Computed properties of In2GaAl2AsSb4 (C2)

In2GaAl2AsSb4 was modelled from Ga3Al2AsSb4 (Imm2; itself made from GaSb by substitution) by replacing 66.7% of the Ga by In in an ordered pattern.

Our DFT code relaxed the cell in r2SCAN, with our DFT code's soft PAW datasets, plane waves to 500 eV, Gaussian smearing of 0.02 eV. That geometry also served for the hybrid PBE0@PBE (GPAW). A copy was also relaxed with PBEsol (our DFT code).

Computing times, on virtual CPUs of a shared Intel Xeon (Granite Rapids) server
Method | k-points | One run
r2SCAN (our DFT code) | 3×3×3 | 2.6 min on 6 CPUs
r2SCAN (VASP) | 3×3×3 | not given
PBEsol (our DFT code) | 3×3×3 | 3.3 min on 2 CPUs
PBE0@PBE (GPAW) | 2×2×2 | not given
One run is the wall time to compute the 20-atom cell from scratch, at fixed geometry with those k-points, plus any analysis of its bands, orbitals and charges, which differs between methods.

Property | Method and value
Band gap (eV) | r2SCAN gives 0.64, PBE0@PBE gives 1.42, PBEsol gives 0.24
Formation energy (eV/atom) | r2SCAN gives −0.270, PBEsol gives −0.117
Volume per atom (Å³) | r2SCAN gives 30.09, PBEsol gives 29.72
Harmonic-mean electron mass (m_e) | r2SCAN gives 0.056

In r2SCAN the gap is direct in this ordered cell; the valence edge is mainly Sb p.

At 0 K, the machine-learned potential PET-OMAD-S finds no imaginary vibration in a supercell of 80 atoms. Its r2SCAN energy of mixing from Ga3Al2AsSb4 and In3Al2AsSb4 in the Imm2 structure is +5 meV/atom.

data_In2GaAl2AsSb4
_symmetry_space_group_name_H-M 'C2'
_symmetry_Int_Tables_number 5
_cell_length_a 6.227
_cell_length_b 30.994
_cell_length_c 6.236
_cell_angle_alpha 90
_cell_angle_beta 90.14
_cell_angle_gamma 90
loop_
_atom_site_label
_atom_site_fract_x
_atom_site_fract_y
_atom_site_fract_z
Al1 0 0.5068 0.5
Al2 0 0.0075 0
Al3 0 0.7979 0
Al4 0 0.2991 0.5
Ga1 0 0.5937 0
In1 0 0.0943 0.5
In2 0 0.6972 0.5
Ga2 0 0.1974 0
In3 0 0.903 0.5
In4 0 0.4032 0
As1 0.2627 0.0485 0.2411
Sb1 0.2495 0.6457 0.2288
Sb2 0.238 0.2495 0.2424
Sb3 0.2479 0.8474 0.2503
Sb4 0.2523 0.4588 0.2513